Computed properties of CsAlTe2 (Ama2)

The starting structure is a calculated one from the Alexandria database (agm003035088).

Method
r2SCAN: meta-GGA DFT (our DFT code), gave the structure
HSE06: hybrid DFT (PySCF), at the r2SCAN geometry
PBEsol: plane-wave DFT (our DFT code), relaxed for itself

Computing times, on virtual CPUs of a shared AMD EPYC server
Method | k-points | One run
r2SCAN (our DFT code) | 4×4×4 | 77 s on 1 CPU
PBEsol (our DFT code) | 4×4×4 | 41 s on 1 CPU
RS-DDH (our DFT code) | 2×2×2 | 42 s on 1 CPU
HSE06 (PySCF) | 2×2×2 | not given
HSE06+BSE (VASP) | 5×4×4 | not given
One run is the wall time to compute the 8-atom cell from scratch, at fixed geometry with those k-points, plus any analysis of its bands, orbitals and charges, which differs between methods. One run of RS-DDH (our DFT code) leaves out the run for its permittivity. The time of a method with +BSE in its name includes its semilocal bands and screening, but not the run whose gap it borrows.

The HSE06 k-mesh misses a band edge, which was reached by a step of 0.24 eV along the r2SCAN bands. Spin-orbit coupling is left out of the properties listed below, though the crystal holds Te.

Structure
data_CsAlTe2
_symmetry_space_group_name_H-M 'Ama2'
_symmetry_Int_Tables_number 40
_cell_length_a 6.69
_cell_length_b 14.105
_cell_length_c 7.86
_cell_angle_alpha 90
_cell_angle_beta 90
_cell_angle_gamma 90
loop_
_atom_site_label
_atom_site_fract_x
_atom_site_fract_y
_atom_site_fract_z
Al1 0 0 0.6363
Te1 0.75 0.1074 0.4655
Te2 0.25 0.0947 0.8302
Cs1 0.25 0.3009 0.4852

Properties
Method | Band gap (eV) | Formation energy (eV/atom) | Volume per atom (Å³) | Harmonic-mean electron mass (m_e)
r2SCAN | 2.51 | −0.994 | 46.36 | 0.684
HSE06 | 2.74 | n/a | n/a | n/a
PBEsol | 2.03 | −0.781 | 44.09 | 0.625

In r2SCAN the gap is indirect; the valence edge is mainly Te p; the conduction edge is mainly Al s and Te p. The hybrid RS-DDH in our DFT code disagrees on the band gap, giving 3.58 eV. Local-orbital LDA in the program CP2K has no result, as it relaxes the parent to another structure. Local-orbital LDA in the program SIESTA has no result, as it relaxes the parent to another structure. Excitons were added by the Bethe-Salpeter equation (HSE06+BSE, in VASP), on r2SCAN bands moved rigidly to the gap of HSE06. In tests, such excitons' binding energies lay 10 to 90% above those of published calculations. The ions are held still. In a polar crystal their screening weakens the real binding, at times severalfold if it is well under 1 eV. In HSE06+BSE, the lowest direct exciton's binding energy is 0.90 eV. The binding energy counts from the smallest direct gap, and that exciton is dark or weak.

Stability
At 0 K, r2SCAN finds a vibration that is very soft or unstable.